Trigonal Tm2Cr4Ru13 from first principles

The starting structure is that of Sm2Fe4Co13 (R3m), with Sm replaced by Tm, Fe replaced by Cr, and Co replaced by Ru.

Method
VASP relaxed the atoms and the lattice in PBE, with PBE PAW potentials (Cr_pv, Ru_pv, Tm_3), a 520 eV cutoff, Gaussian smearing of 0.1 eV and 4×4×4 k-points along the computed cell's own vectors. The spins are collinear and spin–orbit coupling is left out, so no moment has an orbital part. An atom's moment is the part within a sphere round it, so the atoms' moments needn't add up to the cell's. In a test, such moments on V to Ni lay typically 0.2 to 0.4 μB from measured ordered moments.

Computing times, on virtual CPUs of a shared server
Method | k-points | Work | Runs | Total CPU time
PBE (VASP) | 4×4×4 | 1 cell of 19 atoms, relaxed | 5 | 2.8 h
A total includes any relaxation, mostly from another method's geometry, and further runs for band edges, spin states, other properties or references, whose cells and meshes can differ.

The 4f electrons of Tm are frozen in the core, as in Tm³⁺, so no computed moment includes theirs. By Hund's rules the free ion has 7 μB, from spin and orbit together, and a crystal's field can lower that. The PBE formation energy is against the pure elements, each relaxed by the same method, and has no fitted corrections. In a test on known compounds, such values lay typically 0.05 eV per atom from measured enthalpies, and over 0.18 in one case of ten. It doesn't show whether the crystal is stable against other compounds.

Structure
The crystal is trigonal, R3m (No. 160, hexagonal axes), with a = 8.806 Å, c = 12.803 Å. These and the sites are of the conventional cell, and the computed one has 19 atoms.

Element | Site | Position | Spin moment in PBE, without the 4f electrons of Tm (μB)
Cr | 9b | 0.3392, 0.1696, 0.1668 | −0.19
Cr | 3a | 0, 0, 0.0975 | 1.51
Ru | 18c | 0.2878, 0.0006, 0.0006 | 0.01
Ru | 9b | 0.1582, 0.3163, 0.1890 | −0.05
Ru | 9b | 0.5036, 0.0071, 0.1449 | −0.07
Ru | 3a | 0, 0, 0.9000 | −0.05
Tm | 3a | 0, 0, 0.6491 | 0.02
Tm | 3a | 0, 0, 0.3480 | 0.00

Results
Property | Method and value
Net spin moment of the 19-atom cell, without the 4f electrons of Tm | PBE gives 0.63 μB
Formation energy | PBE gives −0.011 eV/atom
Volume | PBE gives 15.08 Å³ per atom

In PBE the state given has antiparallel spins that don't cancel, and no gap or one of under 0.1 eV. Its spins started with sizes of 3 μB on Cr. The crystal was relaxed from a start with parallel spins. No other order was tried, so the true one is left open. The relaxation kept the symmetry of the atoms and their starting spins. Any distortions of under 0.02 Å were then averaged out.